Tetragonal LiAg3Pb4Te4F4 from first principles

This crystal was derived from AgPbTeF (P4/nmm) by replacing 25% of the Ag by Li in an ordered pattern.

HSE06: hybrid DFT (VASP), gave the structure
r2SCAN: meta-GGA DFT (VASP), relaxed for itself
PET-MAD-S 1.6: machine-learned potential, relaxed for itself
HSE12: hybrid DFT (VASP), at the HSE06 geometry

Computing times, on virtual CPUs of a shared Intel Xeon server
Method | k-points | One run
HSE06 (VASP) | 2×2×2 | 3.9 min on 12 CPUs
r2SCAN (VASP) | 4×4×4 | 4.5 min on 12 CPUs
HSE12 (VASP) | 2×2×2 | 3.9 min on 8 CPUs
PET-MAD-S 1.6 | n/a | under 1 s on 1 CPU
One run is the wall time to compute the 16-atom cell from scratch, at fixed geometry with those k-points, plus any analysis of its bands, orbitals and charges, which differs between methods. Semilocal runs correct the energies, forces and stresses of HSE06 (VASP) for a coarse k-mesh, and a single run's time leaves them out.

Spin-orbit coupling is left out of the properties listed below, though the crystal holds Pb and Te. HSE12 is a refit of the screened hybrid HSE06, with more exact exchange. The HSE06 k-mesh is coarse, which can put its gap about 0.1 eV off.

{"space_group": "I-42m (No. 121)", "abc_angstrom": [6.056, 6.056, 19.707], "angles": [90, 90, 90], "sites": [["F", "4e", 0, 0, 0.2496], ["F", "4d", 0, 0.5, 0.25], ["Li", "2a", 0, 0, 0], ["Ag", "2b", 0, 0, 0.5], ["Ag", "4c", 0, 0.5, 0], ["Te", "8i", 0.2442, 0.2442, 0.0971], ["Pb", "8i", 0.2453, 0.2453, 0.3234]]}

Pb has 4 F at 2.55 to 2.61 Å.

Band gap (eV): HSE06 gives 1.55, r2SCAN gives 1.18, HSE12 gives 1.77
Formation energy (eV/atom): HSE06 gives −1.152, r2SCAN gives −1.211, PET-MAD-S 1.6 gives −1.215
Volume per atom (Å³): HSE06 gives 22.58, r2SCAN gives 22.49, PET-MAD-S 1.6 gives 22.64
Bulk modulus (GPa): PET-MAD-S 1.6 gives 49
Harmonic-mean electron mass (m_e): r2SCAN gives 0.277
Harmonic-mean hole mass (m_e): r2SCAN gives 0.42

In HSE06 the gap is indirect; the valence edge is mainly Te p.

At 0 K, PET-MAD-S 1.6 finds no imaginary vibration in a supercell of 64 atoms.